Relaxed structures: Sn4Si4CGe7

One point defect at a time was put into Sn4Si4CGe7: Si vacancy (site 3 of 4); Ge vacancy (site 2 of 7); Sn vacancy (site 2 of 4). The perfect cell has 32 atoms. Its lattice was held, and the atoms relaxed.

Sn4Si4CGe7 (Pm), relaxed in PBEsol:
{"group": "Pm", "cell": {"a": 8.072, "b": 4.008, "c": 12.028, "beta": 109.56}, "sites": [["C", "1b", 0.9273, 0.5, 0.3814], ["Ge", "1a", 0.0728, 0, 0.1335], ["Ge", "1a", 0.2933, 0, 0.635], ["Ge", "1a", 0.5589, 0, 0.1381], ["Ge", "1a", 0.8258, 0, 0.5964], ["Ge", "1b", 0.1598, 0.5, 0.8706], ["Ge", "1b", 0.4517, 0.5, 0.3733], ["Ge", "1b", 0.7131, 0.5, 0.88], ["Si", "1a", 0.1065, 0, 0.7507], ["Si", "1a", 0.3758, 0, 0.2541], ["Si", "1b", 0.0078, 0.5, 0.0118], ["Si", "1b", 0.7794, 0.5, 0.4761], ["Sn", "1a", 0.6341, 0, 0.7348], ["Sn", "1a", 0.8844, 0, 0.2782], ["Sn", "1b", 0.2148, 0.5, 0.4902], ["Sn", "1b", 0.4945, 0.5, 0.9958]]}

Sn4Si4CGe7 (Pm), relaxed in r2SCAN:
{"group": "Pm", "cell": {"a": 8.083, "b": 4.021, "c": 12.053, "beta": 109.57}, "sites": [["C", "1a", 0.9268, 0, 0.3823], ["Ge", "1a", 0.1611, 0, 0.87], ["Ge", "1a", 0.4505, 0, 0.3723], ["Ge", "1a", 0.7125, 0, 0.8803], ["Ge", "1b", 0.0733, 0.5, 0.1323], ["Ge", "1b", 0.2934, 0.5, 0.6342], ["Ge", "1b", 0.5585, 0.5, 0.1377], ["Ge", "1b", 0.8249, 0.5, 0.5979], ["Si", "1a", 0.0077, 0, 0.0104], ["Si", "1a", 0.7788, 0, 0.4772], ["Si", "1b", 0.1077, 0.5, 0.7501], ["Si", "1b", 0.376, 0.5, 0.2536], ["Sn", "1a", 0.2158, 0, 0.491], ["Sn", "1a", 0.4952, 0, 0.9969], ["Sn", "1b", 0.6338, 0.5, 0.7366], ["Sn", "1b", 0.884, 0.5, 0.2771]]}

A neutral Si vacancy (site 3 of 4) in Sn4Si4CGe7 (Pm), 32-atom cell, relaxed in PBEsol:
31
Lattice="0 -8.0155 0 8.0718 0 -0.0035 4.031 4.0078 11.3328" pbc="T T T"
Si 8.014 -4.035 0.074
Si 8.014 0.028 0.074
Sn 4.101 -7.639 0.223
Sn 4.101 -4.385 0.223
Ge 4.046 -2.004 1.438
Ge 7.947 -6.012 1.495
Ge 7.949 -2.004 1.458
Ge 5.599 -6.012 2.459
Si 5.958 -2.004 2.816
Sn 2.227 -6.012 2.943
Sn 2.014 -2.004 3.099
Ge 5.776 -4.051 4.085
Ge 5.776 0.043 4.085
C 2.084 -4.015 4.253
C 2.084 0.007 4.253
Si 3.624 -4.015 5.368
Sn 8.224 -4.05 5.389
Si 3.624 0.007 5.368
Sn 8.224 0.042 5.389
Ge 3.762 -2.004 6.734
Ge 3.766 2.004 6.798
Ge 8.171 -2.004 7.075
Ge 8.191 2.004 7.135
Sn 5.868 -2.004 8.307
Si 10.147 -2.004 8.444
Sn 5.916 2.004 8.391
Si 10.125 2.004 8.514
Ge 10.189 -3.98 9.86
Ge 10.189 -0.028 9.86
Ge 5.94 -3.961 10.057
Ge 5.94 -0.047 10.057

A neutral Si vacancy (site 3 of 4) in Sn4Si4CGe7 (Pm), 32-atom cell, relaxed in r2SCAN:
31
Lattice="0 -8.0423 0 8.0834 0 -0.0015 4.0395 4.0211 11.3558" pbc="T T T"
Si 8.02 -4.032 0.054
Si 8.02 0.01 0.054
Sn 4.088 -7.707 0.169
Sn 4.088 -4.357 0.169
Ge 7.961 -6.032 1.438
Ge 4.055 -2.011 1.461
Ge 7.956 -2.011 1.456
Ge 5.716 -6.032 2.548
Si 5.972 -2.011 2.821
Sn 2.174 -6.032 2.983
Sn 2.01 -2.011 3.103
Ge 5.8 -4.042 4.114
Ge 5.8 0.021 4.114
C 2.088 -4.025 4.278
C 2.088 0.004 4.278
Si 3.638 -4.025 5.391
Sn 8.236 -4.048 5.447
Si 3.638 0.004 5.391
Sn 8.236 0.027 5.447
Ge 3.77 -2.011 6.758
Ge 3.786 2.011 6.817
Ge 8.178 -2.011 7.102
Ge 8.206 2.011 7.133
Sn 5.873 -2.011 8.34
Sn 5.943 2.011 8.412
Si 10.156 -2.011 8.455
Si 10.136 2.011 8.513
Ge 10.204 -3.996 9.862
Ge 10.204 -0.025 9.862
Ge 5.93 -3.982 10.05
Ge 5.93 -0.039 10.05

A neutral Ge vacancy (site 2 of 7) in Sn4Si4CGe7 (Pm), 32-atom cell, relaxed in PBEsol:
31
Lattice="0 -8.0155 0 8.0718 0 -0.0035 4.031 4.0078 11.3328" pbc="T T T"
Si 0.159 -3.961 0.083
Si 0.159 -0.047 0.083
Ge 8.179 -6.012 1.445
Ge 4.126 -6.012 1.528
Ge 8.122 -2.004 1.525
Ge 4.167 -2.004 1.621
Si 6.149 -6.012 2.797
Si 6.161 -2.004 2.887
Sn 2.14 -6.012 3.242
Sn 2.117 -2.004 3.277
Ge 6.045 -4.023 4.223
Ge 6.045 0.015 4.223
C 2.231 -4.048 4.47
C 2.231 0.04 4.47
Si 3.859 -3.984 5.476
Si 3.859 -0.024 5.476
Sn 8.385 -4.12 5.684
Sn 8.385 0.112 5.684
Ge 3.996 -2.004 6.861
Sn 4.261 2.004 7.176
Ge 8.28 -2.004 7.262
Ge 7.92 2.004 7.574
Si 10.3 -2.004 8.539
Sn 5.998 -2.004 8.606
Si 10.151 2.004 8.592
Ge 5.868 -4.58 9.65
Ge 5.868 0.572 9.65
Ge 10.312 -4.011 9.958
Ge 10.312 0.003 9.958
Sn 7.988 0.037 11.248
Sn 7.988 3.971 11.248

A neutral Ge vacancy (site 2 of 7) in Sn4Si4CGe7 (Pm), 32-atom cell, relaxed in r2SCAN:
31
Lattice="0 -8.0423 0 8.0834 0 -0.0015 4.0395 4.0211 11.3558" pbc="T T T"
Si 0.132 -4.004 0.145
Si 0.132 -0.017 0.145
Ge 8.159 -6.032 1.524
Ge 8.085 -2.011 1.53
Ge 4.148 -6.032 1.613
Ge 4.235 -2.011 1.609
Si 6.15 -6.032 2.87
Si 6.164 -2.011 2.938
Sn 2.121 -2.011 3.131
Sn 2.119 -6.032 3.238
Ge 6.039 -4.038 4.266
Ge 6.039 0.016 4.266
C 2.2 -3.97 4.355
C 2.2 -0.051 4.355
Si 3.784 -3.942 5.416
Si 3.784 -0.08 5.416
Sn 8.418 -4.017 5.642
Sn 8.418 -0.004 5.642
Ge 3.946 -2.011 6.848
Sn 3.749 2.011 6.918
Ge 8.301 -2.011 7.287
Ge 8.558 2.011 7.279
Sn 5.992 -2.011 8.521
Si 10.307 -2.011 8.551
Si 10.28 2.011 8.89
Ge 5.916 -4.435 9.852
Ge 5.916 0.414 9.852
Ge 10.337 -3.935 10.057
Ge 10.337 -0.086 10.057
Sn 8.05 0.005 11.342
Sn 8.05 4.017 11.342

A neutral Sn vacancy (site 2 of 4) in Sn4Si4CGe7 (Pm), 32-atom cell, relaxed in PBEsol:
31
Lattice="0 -8.0155 0 8.0718 0 -0.0035 4.031 4.0078 11.3328" pbc="T T T"
Si 0.109 -3.984 0.128
Si 0.109 -0.024 0.128
Ge 4.069 -6.012 1.521
Ge 8.101 -6.012 1.486
Ge 7.989 -2.004 1.521
Ge 4.163 -2.004 1.562
Si 6.071 -6.012 2.798
Si 6.062 -2.004 2.939
Sn 2.053 -2.004 3.088
Sn 2.054 -6.012 3.21
Ge 5.915 -4.056 4.243
Ge 5.915 0.048 4.243
C 2.112 -3.943 4.29
C 2.112 -0.065 4.29
Si 3.654 -3.984 5.399
Si 3.654 -0.024 5.399
Sn 8.327 -3.999 5.566
Sn 8.327 -0.009 5.566
Ge 3.34 2.004 6.659
Ge 3.876 -2.004 6.785
Ge 8.651 2.004 7.19
Ge 8.212 -2.004 7.255
Sn 5.891 -2.004 8.513
Si 10.251 -2.004 8.498
Si 10.437 2.004 8.777
Ge 5.82 -4.503 9.744
Ge 5.82 0.495 9.744
Ge 10.309 -3.93 9.986
Ge 10.309 -0.078 9.986
Sn 7.974 -4.038 11.218
Sn 7.974 0.03 11.218

A neutral Sn vacancy (site 2 of 4) in Sn4Si4CGe7 (Pm), 32-atom cell, relaxed in r2SCAN:
31
Lattice="0 -8.0423 0 8.0834 0 -0.0015 4.0395 4.0211 11.3558" pbc="T T T"
Si 0.073 -4.005 0.134
Si 0.073 -0.016 0.134
Ge 4.082 -6.032 1.541
Ge 8.08 -6.032 1.503
Ge 7.998 -2.011 1.521
Ge 4.169 -2.011 1.562
Si 6.066 -6.032 2.835
Si 6.066 -2.011 2.936
Sn 2.059 -2.011 3.084
Sn 2.049 -6.032 3.197
Ge 5.921 -4.057 4.251
C 2.118 -3.952 4.296
C 2.118 -0.069 4.296
Ge 5.921 0.036 4.251
Si 3.659 -4 5.415
Si 3.659 -0.022 5.415
Sn 8.331 -3.997 5.574
Sn 8.331 -0.025 5.574
Ge 3.375 2.011 6.677
Ge 3.857 -2.011 6.801
Ge 8.741 2.011 7.11
Ge 8.234 -2.011 7.257
Sn 5.906 -2.011 8.478
Si 10.253 -2.011 8.521
Si 10.418 2.011 8.769
Ge 5.853 -4.423 9.837
Ge 5.853 0.402 9.837
Ge 10.321 -3.956 9.985
Ge 10.321 -0.065 9.985
Sn 8.027 -4.043 11.275
Sn 8.027 0.022 11.275
